Cubic LuZn2In from first principles

This crystal was derived from LuAu2In (Fm-3m) by replacing Au by Zn.

We optimised the atoms and lattice with plane-wave r2SCAN in our DFT code, keeping the symmetry. For comparison we relaxed it with the hybrid HSE06 (our DFT code).

Computing times, on virtual CPUs of a shared AMD EPYC server
Method | k-points | One run
r2SCAN (our DFT code) | 10×10×10 | 23 s on 1 CPU
r2SCAN+SOC (our DFT code) | 10×10×10 | 47 s on 1 CPU
TM (VASP) | 10×10×10 | not given
HSE06 (our DFT code) | 8×8×8 | 36 s on 4 CPUs
One run is the wall time to compute the 4-atom cell from scratch, at fixed geometry with those k-points, plus any analysis of its bands, orbitals and charges, which differs between methods.

The plasma energy is the unscreened one, from the bands' slopes on the Fermi surface, which was sampled on a fine grid of its own, and not on the k-mesh. It is not the plasmon's energy, which is shifted by transitions between bands. Among metals that have been measured, Drude fits to optical data mostly come within 10% of such values for simple and noble metals. They are up to about 40% lower for transition metals and their compounds, and lower still for strongly correlated ones. The resistivity is only the part that phonons cause in a perfect, ordered crystal, by the Boltzmann equation with harmonic phonons and no thermal expansion. ABINIT's is scaled to our DFT code's PBEsol plasma energy. In tests, half of 74 compounds measured 1.1 to 2 times r2SCAN's value, or 1.2 to 2.1 times PBEsol's, in part from their defects. A quarter measured more, carbides often several times as much, and a few about a third less than was computed. HSE06 tends to make a metal's bands too wide and its moments too large, so a GGA is often nearer to measurement.

The crystal is cubic (Fm-3m). Its primitive cell in extended XYZ format, in Å:
4
Lattice="0 3.3646 3.3646 3.3646 0 3.3646 3.3646 3.3646 0" pbc="T T T"
In 3.365 3.365 3.365
Lu 0 0 0
Zn 1.682 1.682 1.682
Zn 5.047 5.047 5.047

At 0 K, r2SCAN finds no imaginary vibration in a supercell of 108 atoms.

Property | r2SCAN | HSE06
Formation energy (eV/atom) | −0.253 | −0.244
Volume per atom (Å³) | 19.04 | 19.84
Resistivity from phonons at 300 K (mean over directions), in μΩ cm | 18.7 | n/a
Drude plasma energy (mean over directions), in eV | 4.15 | n/a

It has no band gap in r2SCAN. It has none in HSE06 either. With a finer grid through the Fermi surface, r2SCAN gives a Drude plasma energy (mean over directions) of 4.27 eV.